Ta2WMo2S10 (Cm)

The starting structure is that of MoS2 (R3m), with 1/5 of the Mo replaced by W and 2/5 of the Mo replaced by Ta in one ordered arrangement.

How was it computed?
r2SCAN+D3(BJ): meta-GGA DFT (our DFT code), gave the structure
HSE06+D3(BJ): hybrid DFT (our DFT code), at the r2SCAN+D3(BJ) geometry
rVV10: plane-wave DFT (our DFT code), relaxed for itself

Computing times, on virtual CPUs of a shared AMD EPYC server
Method | k-points | One run
r2SCAN+D3(BJ) (our DFT code) | 10×10×10 | 5.3 min on 8 CPUs
r2SCAN+D3(BJ) (VASP) | 10×10×10 | not given
rVV10 (our DFT code) | 10×10×10 | 2.7 min on 8 CPUs
r2SCAN (our DFT code) | 10×10×10 | 6.2 min on 4 CPUs
HSE06+D3(BJ) (our DFT code) | 10×10×10 | 4 min on 16 CPUs
HISS (our DFT code) | 10×10×10 | 4.2 min on 16 CPUs
One run is the wall time to compute the 15-atom cell from scratch, at fixed geometry with those k-points, plus any analysis of its bands, orbitals and charges, which differs between methods.

The formation energy's elemental references include the S8 molecule. HSE06+D3(BJ) tends to make a metal's bands too wide and its moments too large, so a GGA is often nearer to measurement. The density of states is a broadened average over interpolated bands, and can be 20% or more from the value at the Fermi level itself. The k-mesh alone can make changes of about 3% in the density of states, so its trend here is hardly resolved.

What does the calculation predict?
Formation energy (eV/atom): r2SCAN+D3(BJ) gives −1.134, rVV10 gives −1.026
Volume per atom (Å³): r2SCAN+D3(BJ) gives 18.34, rVV10 gives 18.99
Density of states within 0.4 eV of E_F (states/eV per atom): r2SCAN+D3(BJ) gives 0.32, HSE06+D3(BJ) gives 0.23, rVV10 gives 0.37

It has no band gap in r2SCAN+D3(BJ), and the states at the Fermi level are mainly Ta d, S p and Mo d. It has none in HSE06+D3(BJ) or HISS either.

Where are the atoms?
The crystal is monoclinic, Cm (No. 8), with a = 12.232 Å, b = 3.242 Å, c = 14.431 Å, β = 105.9°. Its sites are S 2a (0.1864, 0, 0.1154), 2a (0.9461, 0, 0.1501), 2a (0.7864, 0, 0.3194), 2a (0.5499, 0, 0.3534), 2a (0.3846, 0, 0.5168), 2a (0.1482, 0, 0.5502), 2a (0.9845, 0, 0.7128), 2a (0.7444, 0, 0.7473), 2a (0.5849, 0, 0.9177), 2a (0.3491, 0, 0.9517); Mo 2a (0.2013, 0, 0.4028), 2a (0.7984, 0, 0.5979); Ta 2a (0.5996, 0, 0.1998), 2a (0.3979, 0, 0.7973); W 2a (0.0003, 0, 0.0015).